Crystal record: TiNb3Co8 (P3m1)

The starting structure is that of NbCo2 (P6_3/mmc), with 1/4 of the Nb replaced by Ti in one ordered arrangement.

How was it computed?
PBEsol: plane-wave DFT (VASP), gave the structure
PET-OMat-S: machine-learned potential, relaxed for itself
WC: plane-wave DFT with the Wu-Cohen GGA (GPAW), at the PBEsol geometry

Computing times, on virtual CPUs of a shared Intel Xeon server
Method | k-points | One run
PBEsol (VASP) | 8×8×4 | not given
WC (GPAW) | 8×8×4 | 13 min on 8 CPUs
r2SCAN (VASP) | 8×8×4 | not given
PET-OMat-S | n/a | under 1 s on 1 CPU
One run is the wall time to compute the 12-atom cell from scratch, at fixed geometry with those k-points, plus any analysis of its bands, orbitals and charges, which differs between methods.

The density of states is a broadened average over interpolated bands, and can be 20% or more from the value at the Fermi level itself. The spins were started parallel, and another order may lie lower.

Where are the atoms?
data_TiNb3Co8
_symmetry_space_group_name_H-M 'P3m1'
_symmetry_Int_Tables_number 156
_cell_length_a 4.691
_cell_length_b 4.691
_cell_length_c 7.61
_cell_angle_alpha 90
_cell_angle_beta 90
_cell_angle_gamma 120
loop_
_atom_site_label
_atom_site_fract_x
_atom_site_fract_y
_atom_site_fract_z
Ti1 0.3333 0.6667 0.062
Co1 0 0 0.5015
Co2 0 0 0.001
Co3 0.337 0.1685 0.2491
Co4 0.1692 0.3383 0.7512
Nb1 0.3333 0.6667 0.4305
Nb2 0.6667 0.3333 0.566
Nb3 0.6667 0.3333 0.9379

What does the calculation predict?
Property | PBEsol | PET-OMat-S | WC
Formation energy (eV/atom) | −0.236 | −0.192 | n/a
Spin moment per atom (μB) | 0.27 | n/a | 0.18
Volume per atom (Å³) | 12.09 | 12.55 | n/a
Bulk modulus (GPa) | n/a | 193 | n/a
Density of states within 0.4 eV of E_F (states/eV per atom) | 1.44 | n/a | 1.46

It has no band gap in PBEsol, and the states at the Fermi level are mainly Co d.

What is known of its stability?
At 0 K, PET-OMat-S finds no imaginary vibration in a supercell of 48 atoms.